Relaxed structures: TaMo3Se7Te

In TaMo3Se7Te, every Ta atom was replaced by V or Nb. Each began in the structure of TaMo3Se7Te, and the atoms and the lattice relaxed within its symmetry.

TaMo3Se7Te (P3m1), relaxed in rev-vdW-DF2 (VASP):
{"group": "P3m1", "cell": {"a": 3.371, "c": 26.132}, "sites": [["Mo", "1a", 0, 0, 0.8735], ["Mo", "1c", "2/3", "1/3", 0.1173], ["Mo", "1c", "2/3", "1/3", 0.6269], ["Se", "1a", 0, 0, 0.0549], ["Se", "1a", 0, 0, 0.5636], ["Se", "1a", 0, 0, 0.6902], ["Se", "1c", "2/3", "1/3", 0.3136], ["Se", "1c", "2/3", "1/3", 0.4443], ["Se", "1c", "2/3", "1/3", 0.8102], ["Se", "1c", "2/3", "1/3", 0.9367], ["Ta", "1a", 0, 0, 0.3789], ["Te", "1a", 0, 0, 0.19]]}

VMo3Se7Te (P3m1), spin-polarized, relaxed in rev-vdW-DF2 (VASP):
{"group": "P3m1", "cell": {"a": 3.338, "c": 26.04}, "sites": [["Mo", "1a", 0, 0, 0.8734], ["Mo", "1c", "2/3", "1/3", 0.1191], ["Mo", "1c", "2/3", "1/3", 0.6246], ["Se", "1a", 0, 0, 0.056], ["Se", "1a", 0, 0, 0.5607], ["Se", "1a", 0, 0, 0.6885], ["Se", "1c", "2/3", "1/3", 0.3184], ["Se", "1c", "2/3", "1/3", 0.4404], ["Se", "1c", "2/3", "1/3", 0.8094], ["Se", "1c", "2/3", "1/3", 0.9373], ["Te", "1a", 0, 0, 0.1926], ["V", "1a", 0, 0, 0.3795]]}

NbMo3Se7Te (P3m1), relaxed in rev-vdW-DF2 (VASP):
{"group": "P3m1", "cell": {"a": 3.37, "c": 26.093}, "sites": [["Mo", "1a", 0, 0, 0.8736], ["Mo", "1c", "2/3", "1/3", 0.1176], ["Mo", "1c", "2/3", "1/3", 0.6267], ["Nb", "1a", 0, 0, 0.3788], ["Se", "1a", 0, 0, 0.0551], ["Se", "1a", 0, 0, 0.5633], ["Se", "1a", 0, 0, 0.6901], ["Se", "1c", "2/3", "1/3", 0.3132], ["Se", "1c", "2/3", "1/3", 0.4443], ["Se", "1c", "2/3", "1/3", 0.8102], ["Se", "1c", "2/3", "1/3", 0.9369], ["Te", "1a", 0, 0, 0.1904]]}
